Relaxed structures: LiPd2Ge

In LiPd2Ge, every Ge atom was replaced by Cu, Zn or As. Each began in the structure of LiPd2Ge, and the atoms and the lattice relaxed within its symmetry.

LiPd2Ge (Fm-3m), relaxed in PBE+rVV10L (VASP):
{"group": "Fm-3m", "cell": {"a": 6.052}, "sites": [["Ge", "4a", 0, 0, 0], ["Li", "4b", 0, 0, 0.5], ["Pd", "8c", 0.25, 0.25, 0.25]]}

LiPd2Cu (Fm-3m), relaxed in PBE (Quantum ESPRESSO):
{"group": "Fm-3m", "cell": {"a": 6.006}, "sites": [["Cu", "4a", 0, 0, 0], ["Li", "4b", 0, 0, 0.5], ["Pd", "8c", 0.25, 0.25, 0.25]]}

LiPd2As (Fm-3m), relaxed in PBE (Quantum ESPRESSO):
{"group": "Fm-3m", "cell": {"a": 6.153}, "sites": [["As", "4a", 0, 0, 0], ["Li", "4b", 0, 0, 0.5], ["Pd", "8c", 0.25, 0.25, 0.25]]}

LiPd2As (Fm-3m), relaxed in PBE+rVV10L (VASP):
{"group": "Fm-3m", "cell": {"a": 6.117}, "sites": [["As", "4a", 0, 0, 0], ["Li", "4b", 0, 0, 0.5], ["Pd", "8c", 0.25, 0.25, 0.25]]}

LiPd2As (Fm-3m), relaxed in r2SCAN (GPAW):
{"group": "Fm-3m", "cell": {"a": 6.107}, "sites": [["As", "4a", 0, 0, 0], ["Li", "4b", 0, 0, 0.5], ["Pd", "8c", 0.25, 0.25, 0.25]]}

LiPd2Cu (Fm-3m), held on the lattice of LiPd2Ge, relaxed in PBE (Quantum ESPRESSO):
{"group": "Fm-3m", "cell": {"a": 6.078}, "sites": [["Cu", "4a", 0, 0, 0], ["Li", "4b", 0, 0, 0.5], ["Pd", "8c", 0.25, 0.25, 0.25]]}
